Relaxed structures: AcOCl

One point defect at a time was put into AcOCl: O vacancy; Cl vacancy; Ac vacancy. The perfect cell has 24 atoms. Its lattice was held, and the atoms relaxed.

AcOCl (P4/nmm), relaxed in r2SCAN (VASP):
{"group": "P4/nmm", "origin": 2, "cell": {"a": 4.257, "c": 7.132}, "sites": [["Ac", "2c", 0.25, 0.25, 0.1776], ["Cl", "2c", 0.25, 0.25, 0.6318], ["O", "2a", 0.25, 0.75, 0]]}

AcOCl (P4/nmm), relaxed in r2SCAN-L (VASP):
{"group": "P4/nmm", "origin": 2, "cell": {"a": 4.25, "c": 7.108}, "sites": [["Ac", "2c", 0.25, 0.25, 0.1785], ["Cl", "2c", 0.25, 0.25, 0.6313], ["O", "2a", 0.25, 0.75, 0]]}

A neutral O vacancy in AcOCl (P4/nmm), 24-atom cell, relaxed in r2SCAN (VASP):
{"group": "I-4m2", "cell": {"a": 8.514, "c": 14.264}, "sites": [["Ac", "8i", 0, 0.2501, 0.411], ["Ac", "8i", 0, 0.2543, 0.9093], ["Cl", "8i", 0, 0.2462, 0.6839], ["Cl", "8i", 0, 0.2486, 0.1831], ["O", "2b", 0, 0, 0.5], ["O", "4f", 0, 0.5, 0.0002], ["O", "8g", 0.2485, 0.2485, 0]]}

A neutral O vacancy in AcOCl (P4/nmm), 24-atom cell, relaxed in PBEsol (VASP):
{"group": "I-4m2", "cell": {"a": 8.419, "c": 14.069}, "sites": [["Ac", "8i", 0, 0.2501, 0.4099], ["Ac", "8i", 0, 0.2549, 0.9081], ["Cl", "8i", 0, 0.2458, 0.6841], ["Cl", "8i", 0, 0.2483, 0.183], ["O", "2b", 0, 0, 0.5], ["O", "4f", 0, 0.5, 0.0005], ["O", "8g", 0.2482, 0.2482, 0]]}

A neutral O vacancy in AcOCl (P4/nmm), 24-atom cell, relaxed in r2SCAN-L (VASP):
{"group": "I-4m2", "cell": {"a": 8.501, "c": 14.216}, "sites": [["Ac", "8i", 0, 0.2502, 0.9105], ["Ac", "8i", 0, 0.2541, 0.4089], ["Cl", "8i", 0, 0.246, 0.1842], ["Cl", "8i", 0, 0.2488, 0.6835], ["O", "2a", 0, 0, 0], ["O", "4f", 0, 0.5, 0.5002], ["O", "8g", 0.2484, 0.2484, 0.5]]}

A neutral Cl vacancy in AcOCl (P4/nmm), 24-atom cell, spin-polarized, relaxed in r2SCAN (VASP):
{"group": "I4mm", "cell": {"a": 8.514, "c": 14.264}, "sites": [["Ac", "2a", 0, 0, 0.0892], ["Ac", "2a", 0, 0, 0.5881], ["Ac", "4b", 0, 0.5, 0.0887], ["Ac", "8c", 0.2499, 0.2499, 0.4108], ["Cl", "2a", 0, 0, 0.8148], ["Cl", "4b", 0, 0.5, 0.316], ["Cl", "8c", 0.247, 0.247, 0.185], ["O", "8d", 0, 0.2498, 0.5001], ["O", "8d", 0, 0.2502, 0.9998]]}

A neutral Cl vacancy in AcOCl (P4/nmm), 24-atom cell, spin-polarized, relaxed in PBEsol (VASP):
{"group": "I4mm", "cell": {"a": 8.419, "c": 14.069}, "sites": [["Ac", "2a", 0, 0, 0.0906], ["Ac", "2a", 0, 0, 0.5888], ["Ac", "4b", 0, 0.5, 0.0897], ["Ac", "8c", 0.2498, 0.2498, 0.9099], ["Cl", "2a", 0, 0, 0.8145], ["Cl", "4b", 0, 0.5, 0.3157], ["Cl", "8c", 0.2472, 0.2472, 0.1852], ["O", "8d", 0, 0.2498, 0.4998], ["O", "8d", 0, 0.25, 0]]}

A neutral Cl vacancy in AcOCl (P4/nmm), 24-atom cell, spin-polarized, relaxed in r2SCAN-L (VASP):
{"group": "I4mm", "cell": {"a": 8.501, "c": 14.216}, "sites": [["Ac", "2a", 0, 0, 0.0899], ["Ac", "2a", 0, 0, 0.5884], ["Ac", "4b", 0, 0.5, 0.0891], ["Ac", "8c", 0.25, 0.25, 0.4104], ["Cl", "2a", 0, 0, 0.8146], ["Cl", "4b", 0, 0.5, 0.3158], ["Cl", "8c", 0.2473, 0.2473, 0.1851], ["O", "8d", 0, 0.2498, 0.5], ["O", "8d", 0, 0.2501, 0.9999]]}

A neutral Ac vacancy in AcOCl (P4/nmm), 24-atom cell, spin-polarized, relaxed in r2SCAN (VASP):
{"group": "I4mm", "cell": {"a": 8.514, "c": 14.264}, "sites": [["Ac", "2a", 0, 0, 0.5923], ["Ac", "4b", 0, 0.5, 0.0985], ["Ac", "8c", 0.2454, 0.2454, 0.4078], ["Cl", "2a", 0, 0, 0.322], ["Cl", "2a", 0, 0, 0.8208], ["Cl", "4b", 0, 0.5, 0.3189], ["Cl", "8c", 0.2426, 0.2426, 0.6841], ["O", "8d", 0, 0.2543, 0.5011], ["O", "8d", 0, 0.2649, 0.9921]]}

A neutral Ac vacancy in AcOCl (P4/nmm), 24-atom cell, spin-polarized, relaxed in PBEsol (VASP):
{"group": "I4mm", "cell": {"a": 8.419, "c": 14.069}, "sites": [["Ac", "2a", 0, 0, 0.5948], ["Ac", "4b", 0, 0.5, 0.0978], ["Ac", "8c", 0.2488, 0.2488, 0.4075], ["Cl", "2a", 0, 0, 0.323], ["Cl", "2a", 0, 0, 0.8227], ["Cl", "4b", 0, 0.5, 0.317], ["Cl", "8c", 0.2402, 0.2402, 0.6848], ["O", "8d", 0, 0.2506, 0.5018], ["O", "8d", 0, 0.2718, 0.9909]]}

A neutral Ac vacancy in AcOCl (P4/nmm), 24-atom cell, spin-polarized, relaxed in r2SCAN-L (VASP):
{"group": "I4mm", "cell": {"a": 8.501, "c": 14.216}, "sites": [["Ac", "2a", 0, 0, 0.593], ["Ac", "4b", 0, 0.5, 0.0988], ["Ac", "8c", 0.2464, 0.2464, 0.4074], ["Cl", "2a", 0, 0, 0.322], ["Cl", "2a", 0, 0, 0.8213], ["Cl", "4b", 0, 0.5, 0.3181], ["Cl", "8c", 0.2414, 0.2414, 0.6845], ["O", "8d", 0, 0.2539, 0.5012], ["O", "8d", 0, 0.2664, 0.992]]}
